TaMoPt2Al4 (Pmmm)

This crystal was built from TiMoPt2Al4 (Pmmm; itself made from TiMoAl6 by substitution) by replacing Ti by Ta.

Structure relaxed by r2SCAN in our DFT code. Relaxed separately: the hybrid HSE06 (our DFT code), PBEsol (our DFT code) and the machine-learned potential PET-OMAD-S.

Computing times, on virtual CPUs of a shared AMD EPYC server
Method | k-points | One run
r2SCAN (our DFT code) | 11×10×5 | 70 s on 1 CPU
r2SCAN (VASP) | 11×10×5 | not given
PBEsol (our DFT code) | 11×10×5 | 44 s on 1 CPU
r2SCAN+SOC (our DFT code) | 11×10×5 | 65 s on 2 CPUs
HSE06 (our DFT code) | 9×8×4 | 57 s on 4 CPUs
HSEsol (our DFT code) | 9×8×4 | 55 s on 4 CPUs
PET-OMAD-S | n/a | under 1 s on 1 CPU
One run is the wall time to compute the 8-atom cell from scratch, at fixed geometry with those k-points, plus any analysis of its bands, orbitals and charges, which differs between methods.

HSE06 tends to make a metal's bands too wide and its moments too large, so a GGA is often nearer to measurement. The density of states is a broadened average over interpolated bands, and can be 20% or more from the value at the Fermi level itself.

{"space_group": "Pmmm (No. 47)", "abc_angstrom": [3.622, 3.93, 8.557], "angles": [90, 90, 90], "sites": [["Al", "1f", 0.5, 0.5, 0], ["Al", "1c", 0, 0, 0.5], ["Al", "2s", 0.5, 0, 0.2385], ["Ta", "1h", 0.5, 0.5, 0.5], ["Mo", "1a", 0, 0, 0], ["Pt", "2r", 0, 0.5, 0.2611]]}

Property | r2SCAN | HSE06 | PBEsol | PET-OMAD-S
Formation energy (eV/atom) | −0.524 | −0.567 | −0.483 | −0.504
Volume per atom (Å³) | 15.22 | 15.20 | 15.07 | 14.98
Bulk modulus (GPa) | n/a | n/a | 181 | 178
Density of states at E_F (states/eV per atom) | 0.53 | 0.33 | 0.59 | n/a
Shear modulus (GPa) | n/a | n/a | 64 | 64
Debye temperature from elasticity (K) | n/a | n/a | 331 | 331
Highest phonon at Γ (cm⁻¹) | n/a | n/a | 379 | 370

It has no band gap in r2SCAN. It has none in HSE06 or HSEsol either. Local-orbital vdW-DF2 in the program SIESTA disagrees on the volume per atom, giving 16.59 Å³. The force field EAM has no result, as it relaxes the crystal to another structure.

At 0 K, PBEsol finds an imaginary vibration in a supercell of 192 atoms, which may only come from too few k-points.